Relaxed structures: Sc3Ir2Zn

In Sc3Ir2Zn, every Zn atom was replaced by Cu, Ga or In. Each began in the structure of Sc3Ir2Zn, and the atoms and the lattice relaxed within its symmetry.

Sc3Ir2Zn (P4/mmm), relaxed in vdW-DF3-opt1 (Quantum ESPRESSO):
{"group": "P4/mmm", "cell": {"a": 3.192, "c": 9.881}, "sites": [["Ir", "2h", 0.5, 0.5, 0.1653], ["Sc", "1a", 0, 0, 0], ["Sc", "2g", 0, 0, 0.3257], ["Zn", "1d", 0.5, 0.5, 0.5]]}

Sc3Ir2Zn (P4/mmm), relaxed in LDA (VASP):
{"group": "P4/mmm", "cell": {"a": 3.163, "c": 9.794}, "sites": [["Ir", "2h", 0.5, 0.5, 0.1654], ["Sc", "1a", 0, 0, 0], ["Sc", "2g", 0, 0, 0.3263], ["Zn", "1d", 0.5, 0.5, 0.5]]}

Sc3Ir2Zn (P4/mmm), relaxed in LAK (VASP):
{"group": "P4/mmm", "cell": {"a": 3.242, "c": 10.165}, "sites": [["Ir", "2h", 0.5, 0.5, 0.1648], ["Sc", "1a", 0, 0, 0], ["Sc", "2g", 0, 0, 0.3225], ["Zn", "1d", 0.5, 0.5, 0.5]]}

Sc3Ir2Zn (P4/mmm), relaxed in HSE06 (our DFT code):
{"group": "P4/mmm", "cell": {"a": 3.193, "c": 10.13}, "sites": [["Ir", "2h", 0.5, 0.5, 0.1633], ["Sc", "1a", 0, 0, 0], ["Sc", "2g", 0, 0, 0.3208], ["Zn", "1d", 0.5, 0.5, 0.5]]}

Sc3Ir2Zn (P4/mmm), relaxed in HISS (our DFT code):
{"group": "P4/mmm", "cell": {"a": 3.185, "c": 10.108}, "sites": [["Ir", "2h", 0.5, 0.5, 0.1631], ["Sc", "1a", 0, 0, 0], ["Sc", "2g", 0, 0, 0.3212], ["Zn", "1d", 0.5, 0.5, 0.5]]}

Sc3Ir2Cu (P4/mmm), relaxed in r2SCAN (our DFT code):
{"group": "P4/mmm", "cell": {"a": 3.175, "c": 9.976}, "sites": [["Cu", "1d", 0.5, 0.5, 0.5], ["Ir", "2h", 0.5, 0.5, 0.1672], ["Sc", "1a", 0, 0, 0], ["Sc", "2g", 0, 0, 0.329]]}

Sc3Ir2Cu (P4/mmm), relaxed in PBEsol (our DFT code):
{"group": "P4/mmm", "cell": {"a": 3.15, "c": 9.906}, "sites": [["Cu", "1d", 0.5, 0.5, 0.5], ["Ir", "2h", 0.5, 0.5, 0.1672], ["Sc", "1a", 0, 0, 0], ["Sc", "2g", 0, 0, 0.3295]]}

Sc3Ir2Cu (P4/mmm), relaxed in vdW-DF3-opt1 (Quantum ESPRESSO):
{"group": "P4/mmm", "cell": {"a": 3.159, "c": 9.867}, "sites": [["Cu", "1d", 0.5, 0.5, 0.5], ["Ir", "2h", 0.5, 0.5, 0.1676], ["Sc", "1a", 0, 0, 0], ["Sc", "2g", 0, 0, 0.3307]]}

Sc3Ir2Cu (P4/mmm), relaxed in LDA (VASP):
{"group": "P4/mmm", "cell": {"a": 3.127, "c": 9.803}, "sites": [["Cu", "1d", 0.5, 0.5, 0.5], ["Ir", "2h", 0.5, 0.5, 0.1678], ["Sc", "1a", 0, 0, 0], ["Sc", "2g", 0, 0, 0.3309]]}

Sc3Ir2Cu (P4/mmm), relaxed in LAK (VASP):
{"group": "P4/mmm", "cell": {"a": 3.215, "c": 10.094}, "sites": [["Cu", "1d", 0.5, 0.5, 0.5], ["Ir", "2h", 0.5, 0.5, 0.167], ["Sc", "1a", 0, 0, 0], ["Sc", "2g", 0, 0, 0.3276]]}

Sc3Ir2Cu (P4/mmm), relaxed in HSE06 (our DFT code):
{"group": "P4/mmm", "cell": {"a": 3.165, "c": 10.099}, "sites": [["Cu", "1d", 0.5, 0.5, 0.5], ["Ir", "2h", 0.5, 0.5, 0.1655], ["Sc", "1a", 0, 0, 0], ["Sc", "2g", 0, 0, 0.3252]]}

Sc3Ir2Cu (P4/mmm), relaxed in HISS (our DFT code):
{"group": "P4/mmm", "cell": {"a": 3.158, "c": 10.092}, "sites": [["Cu", "1d", 0.5, 0.5, 0.5], ["Ir", "2h", 0.5, 0.5, 0.165], ["Sc", "1a", 0, 0, 0], ["Sc", "2g", 0, 0, 0.3248]]}

Sc3Ir2Ga (P4/mmm), unstable to distortion according to a learned potential, relaxed in PBEsol (our DFT code):
{"group": "P4/mmm", "cell": {"a": 3.203, "c": 9.836}, "sites": [["Ga", "1d", 0.5, 0.5, 0.5], ["Ir", "2h", 0.5, 0.5, 0.1651], ["Sc", "1a", 0, 0, 0], ["Sc", "2g", 0, 0, 0.3244]]}

Sc3Ir2Ga (P4/mmm), unstable to distortion according to a learned potential, relaxed in vdW-DF3-opt1 (Quantum ESPRESSO):
{"group": "P4/mmm", "cell": {"a": 3.21, "c": 9.831}, "sites": [["Ga", "1d", 0.5, 0.5, 0.5], ["Ir", "2h", 0.5, 0.5, 0.1653], ["Sc", "1a", 0, 0, 0], ["Sc", "2g", 0, 0, 0.3247]]}

Sc3Ir2Ga (P4/mmm), unstable to distortion according to a learned potential, relaxed in LDA (VASP):
{"group": "P4/mmm", "cell": {"a": 3.18, "c": 9.737}, "sites": [["Ga", "1d", 0.5, 0.5, 0.5], ["Ir", "2h", 0.5, 0.5, 0.1654], ["Sc", "1a", 0, 0, 0], ["Sc", "2g", 0, 0, 0.3255]]}

Sc3Ir2Ga (P4/mmm), unstable to distortion according to a learned potential, relaxed in LAK (VASP):
{"group": "P4/mmm", "cell": {"a": 3.268, "c": 10.019}, "sites": [["Ga", "1d", 0.5, 0.5, 0.5], ["Ir", "2h", 0.5, 0.5, 0.1657], ["Sc", "1a", 0, 0, 0], ["Sc", "2g", 0, 0, 0.324]]}

Sc3Ir2Ga (P4/mmm), unstable to distortion according to a learned potential, relaxed in HSE06 (our DFT code):
{"group": "P4/mmm", "cell": {"a": 3.218, "c": 9.961}, "sites": [["Ga", "1d", 0.5, 0.5, 0.5], ["Ir", "2h", 0.5, 0.5, 0.1655], ["Sc", "1a", 0, 0, 0], ["Sc", "2g", 0, 0, 0.3237]]}

Sc3Ir2Ga (P4/mmm), unstable to distortion according to a learned potential, relaxed in HISS (our DFT code):
{"group": "P4/mmm", "cell": {"a": 3.209, "c": 9.943}, "sites": [["Ga", "1d", 0.5, 0.5, 0.5], ["Ir", "2h", 0.5, 0.5, 0.1656], ["Sc", "1a", 0, 0, 0], ["Sc", "2g", 0, 0, 0.3243]]}

Sc3Ir2In (P4/mmm), relaxed in PBEsol (our DFT code):
{"group": "P4/mmm", "cell": {"a": 3.128, "c": 11.136}, "sites": [["In", "1d", 0.5, 0.5, 0.5], ["Ir", "2h", 0.5, 0.5, 0.1511], ["Sc", "1a", 0, 0, 0], ["Sc", "2g", 0, 0, 0.2967]]}

Sc3Ir2In (P4/mmm), relaxed in vdW-DF3-opt1 (Quantum ESPRESSO):
{"group": "P4/mmm", "cell": {"a": 3.139, "c": 11.084}, "sites": [["In", "1d", 0.5, 0.5, 0.5], ["Ir", "2h", 0.5, 0.5, 0.1517], ["Sc", "1a", 0, 0, 0], ["Sc", "2g", 0, 0, 0.2979]]}

Sc3Ir2In (P4/mmm), relaxed in LDA (VASP):
{"group": "P4/mmm", "cell": {"a": 3.109, "c": 10.974}, "sites": [["In", "1d", 0.5, 0.5, 0.5], ["Ir", "2h", 0.5, 0.5, 0.152], ["Sc", "1a", 0, 0, 0], ["Sc", "2g", 0, 0, 0.2988]]}

Sc3Ir2In (P4/mmm), relaxed in LAK (VASP):
{"group": "P4/mmm", "cell": {"a": 3.173, "c": 11.588}, "sites": [["In", "1d", 0.5, 0.5, 0.5], ["Ir", "2h", 0.5, 0.5, 0.1486], ["Sc", "1a", 0, 0, 0], ["Sc", "2g", 0, 0, 0.2906]]}

Sc3Ir2In (P4/mmm), relaxed in HSE06 (our DFT code):
{"group": "P4/mmm", "cell": {"a": 3.132, "c": 11.428}, "sites": [["In", "1d", 0.5, 0.5, 0.5], ["Ir", "2h", 0.5, 0.5, 0.1488], ["Sc", "1a", 0, 0, 0], ["Sc", "2g", 0, 0, 0.2917]]}

Sc3Ir2In (P4/mmm), relaxed in HISS (our DFT code):
{"group": "P4/mmm", "cell": {"a": 3.125, "c": 11.409}, "sites": [["In", "1d", 0.5, 0.5, 0.5], ["Ir", "2h", 0.5, 0.5, 0.1484], ["Sc", "1a", 0, 0, 0], ["Sc", "2g", 0, 0, 0.2916]]}
